Computed properties of ScPt2Ag (P4/mmm)

ScPt2Ag was built from ScPt2Zn (P4/mmm) by replacing Zn by Ag.

Structure relaxed by r2SCAN in our DFT code. Relaxed separately: the hybrid HSE06 (our DFT code).

Computing times, on virtual CPUs of a shared AMD EPYC server
Method | k-points | One run
r2SCAN (our DFT code) | 11×11×6 | 31 s on 1 CPU
r2SCAN (VASP) | 11×11×6 | not given
MS-PBEl (VASP) | 11×11×6 | not given
r2SCAN+SOC (our DFT code) | 11×11×6 | 45 s on 1 CPU
HSE06 (our DFT code) | 10×10×6 | 35 s on 4 CPUs
One run is the wall time to compute the 4-atom cell from scratch, at fixed geometry with those k-points, plus any analysis of its bands, orbitals and charges, which differs between methods.

The plasma energy is the unscreened one, from the bands' slopes on the Fermi surface, which was sampled on a fine grid of its own, and not on the k-mesh. It is not the plasmon's energy, which is shifted by transitions between bands. Among metals that have been measured, Drude fits to optical data mostly come within 10% of such values for simple and noble metals. They are up to about 40% lower for transition metals and their compounds, and lower still for strongly correlated ones. The mean over directions is a root mean square. Spin-orbit coupling can matter with Pt: in tests on metals with 5d elements, it lowered the plasma energy by 5% typically and 17% at most. The product ρλ of resistivity and mean free path follows from the Fermi surface alone, which was sampled on a fine grid of its own, and not on the k-mesh. It assumes one mean free path λ for all electrons, and gives neither ρ nor λ by itself. The smaller it is, the less resistivity a thin film's or wire's surfaces add. As a guide to real films it is rough: among metals that have been measured, fits to resistivity against thickness match it for some, and are larger for most, at times tenfold. The mean over directions is a harmonic one. Spin-orbit coupling can matter with Pt: in tests on W and Pt, it raised ρλ by 10 to 25%. HSE06 tends to make a metal's bands too wide and its moments too large, so a GGA is often nearer to measurement.

{"space_group": "P4/mmm (No. 123)", "abc_angstrom": [3.404, 3.404, 5.807], "angles": [90, 90, 90], "sites": [["Sc", "1a", 0, 0, 0], ["Ag", "1b", 0, 0, 0.5], ["Pt", "2h", 0.5, 0.5, 0.2454]]}

At 0 K, PBEsol in our DFT code finds it unstable against strain.

Property | r2SCAN | HSE06
Formation energy (eV/atom) | −0.815 | −0.872
Volume per atom (Å³) | 16.82 | 16.84
Drude plasma energy (mean over directions), in eV | 4.47 | n/a
Resistivity times mean free path, ρλ (mean over directions), in 10⁻¹⁶ Ω m² | 16.2 | n/a

It has no band gap in r2SCAN. It has none in HSE06 either.